Relaxed structures: Y3CoAlS7

One point defect at a time was put into Y3CoAlS7: Y vacancy; Al-on-Y antisite. The perfect cell has 24 atoms. Its lattice was held, and the atoms relaxed.

A neutral Y vacancy in Y3CoAlS7 (P63), 24-atom cell, spin-polarized, relaxed in PBEsol (GPAW):
23
Lattice="0 0 6.074 9.3671 0 0 -4.6836 8.1121 0" pbc="T T T"
Y 2.109 6.3 0
S 4.808 6.356 0.536
S 7.843 0.747 0.562
S 1.455 0.917 0.603
S 4.665 2.681 1.704
S 0.219 7.423 1.666
S 1.895 4.371 1.843
S -1.917 4.658 1.759
Co 4.664 8.105 2.042
Al 0.018 5.376 2.642
Y 6.587 1.395 2.988
Y 2.485 1.83 3.009
Y 4.875 5.021 2.994
S -0.146 1.698 3.581
S 3.22 7.178 3.641
S -3.144 7.365 3.626
S 4.474 0.684 4.651
S 6.505 3.599 4.651
S 2.999 3.893 4.743
S 0.014 5.248 4.852
Co -0.013 0.06 5.092
Al 4.7 2.716 5.557
Y -1.848 6.688 6.066

A neutral Al-on-Y antisite in Y3CoAlS7 (P63), 24-atom cell, spin-polarized, relaxed in PBEsol (GPAW):
24
Lattice="0 0 6.074 9.3671 0 0 -4.6836 8.1121 0" pbc="T T T"
S 4.78 6.238 0.517
S 1.611 0.892 0.646
S 7.962 1.056 0.66
S 1.381 3.96 1.383
S -1.872 4.526 1.626
S 0.31 7.356 1.643
S 4.666 2.699 1.767
Co -4.626 8.032 2.041
Al 0.026 5.316 2.53
Y 4.961 5.098 3.017
Y 6.681 1.363 3.05
Y 2.45 1.753 3.05
S 3.223 7.183 3.641
S -3.066 7.33 3.646
S -0.067 1.936 4.073
S 3.058 3.939 4.604
S 4.521 0.679 4.676
S 6.52 3.58 4.722
S -0.015 5.305 4.774
Co 0.048 0.004 5.23
Al 4.646 2.708 5.617
Al -0.634 3.296 5.991
Y 2.181 6.326 5.996
Y -1.908 6.771 6.057
